Relaxed structures: CrGe

In CrGe, every Cr atom was replaced by Ti, V, Mo or W. Each began in the structure of CrGe, and the atoms and the lattice relaxed within its symmetry.

CrGe (P213), spin-polarized, relaxed in BEEF-vdW (VASP) (doubtful):
{"group": "P2_13", "cell": {"a": 4.77}, "sites": [["Cr", "4a", 0.1127, 0.1127, 0.1127], ["Ge", "4a", 0.0949, 0.5949, 0.9051]]}

CrGe (P213), spin-polarized, relaxed in HSE12 (our DFT code) (doubtful):
{"group": "P2_13", "cell": {"a": 5.097}, "sites": [["Cr", "4a", 0.1094, 0.1094, 0.1094], ["Ge", "4a", 0.0944, 0.5944, 0.9056]]}

TiGe (P213), relaxed in BEEF-vdW (VASP):
{"group": "P2_13", "cell": {"a": 5.095}, "sites": [["Ge", "4a", 0.0928, 0.5928, 0.9072], ["Ti", "4a", 0.1079, 0.1079, 0.1079]]}

TiGe (P213), relaxed in HSE12 (our DFT code):
{"group": "P2_13", "cell": {"a": 5.04}, "sites": [["Ge", "4a", 0.0922, 0.5922, 0.9078], ["Ti", "4a", 0.1086, 0.1086, 0.1086]]}

VGe (P213), relaxed in PBEsol (our DFT code):
{"group": "P2_13", "cell": {"a": 4.816}, "sites": [["Ge", "4a", 0.0963, 0.5963, 0.9037], ["V", "4a", 0.1114, 0.1114, 0.1114]]}

VGe (P213), relaxed in HSE12 (our DFT code):
{"group": "P2_13", "cell": {"a": 4.804}, "sites": [["Ge", "4a", 0.0959, 0.5959, 0.9041], ["V", "4a", 0.1135, 0.1135, 0.1135]]}

MoGe (P213), relaxed in BEEF-vdW (VASP):
{"group": "P2_13", "cell": {"a": 5.007}, "sites": [["Ge", "4a", 0.0973, 0.5973, 0.9027], ["Mo", "4a", 0.1131, 0.1131, 0.1131]]}

MoGe (P213), relaxed in HSE12 (our DFT code):
{"group": "P2_13", "cell": {"a": 4.938}, "sites": [["Ge", "4a", 0.0982, 0.5982, 0.9018], ["Mo", "4a", 0.114, 0.114, 0.114]]}

WGe (P213), relaxed in PBEsol (our DFT code):
{"group": "P2_13", "cell": {"a": 4.951}, "sites": [["Ge", "4a", 0.0972, 0.5972, 0.9028], ["W", "4a", 0.1128, 0.1128, 0.1128]]}

WGe (P213), relaxed in LDA (GPAW):
{"group": "P2_13", "cell": {"a": 4.919}, "sites": [["Ge", "4a", 0.0971, 0.5971, 0.9029], ["W", "4a", 0.1128, 0.1128, 0.1128]]}

WGe (P213), relaxed in BEEF-vdW (VASP):
{"group": "P2_13", "cell": {"a": 5.008}, "sites": [["Ge", "4a", 0.0972, 0.5972, 0.9028], ["W", "4a", 0.1131, 0.1131, 0.1131]]}

WGe (P213), relaxed in HSE12 (our DFT code):
{"group": "P2_13", "cell": {"a": 4.952}, "sites": [["Ge", "4a", 0.0979, 0.5979, 0.9021], ["W", "4a", 0.114, 0.114, 0.114]]}

WGe (P213), relaxed in HSE06 (our DFT code):
{"group": "P2_13", "cell": {"a": 4.96}, "sites": [["Ge", "4a", 0.0977, 0.5977, 0.9023], ["W", "4a", 0.1139, 0.1139, 0.1139]]}

TiGe (P213), held on the lattice of CrGe, relaxed in PBEsol (our DFT code):
{"group": "P2_13", "cell": {"a": 4.7}, "sites": [["Ge", "4a", 0.0935, 0.5935, 0.9065], ["Ti", "4a", 0.1031, 0.1031, 0.1031]]}

TiGe (P213), held on the lattice of CrGe, relaxed in BEEF-vdW (VASP):
{"group": "P2_13", "cell": {"a": 4.77}, "sites": [["Ge", "4a", 0.0935, 0.5935, 0.9065], ["Ti", "4a", 0.1037, 0.1037, 0.1037]]}

TiGe (P213), held on the lattice of CrGe, relaxed in r2SCAN (our DFT code):
{"group": "P2_13", "cell": {"a": 4.809}, "sites": [["Ge", "4a", 0.093, 0.593, 0.907], ["Ti", "4a", 0.1046, 0.1046, 0.1046]]}

TiGe (P213), held on the lattice of CrGe, relaxed in HSE12 (our DFT code):
{"group": "P2_13", "cell": {"a": 4.806}, "sites": [["Ge", "4a", 0.0928, 0.5928, 0.9072], ["Ti", "4a", 0.1055, 0.1055, 0.1055]]}

TiGe (P213), held on the lattice of CrGe, relaxed in HSE06 (our DFT code):
{"group": "P2_13", "cell": {"a": 4.809}, "sites": [["Ge", "4a", 0.0929, 0.5929, 0.9071], ["Ti", "4a", 0.1053, 0.1053, 0.1053]]}
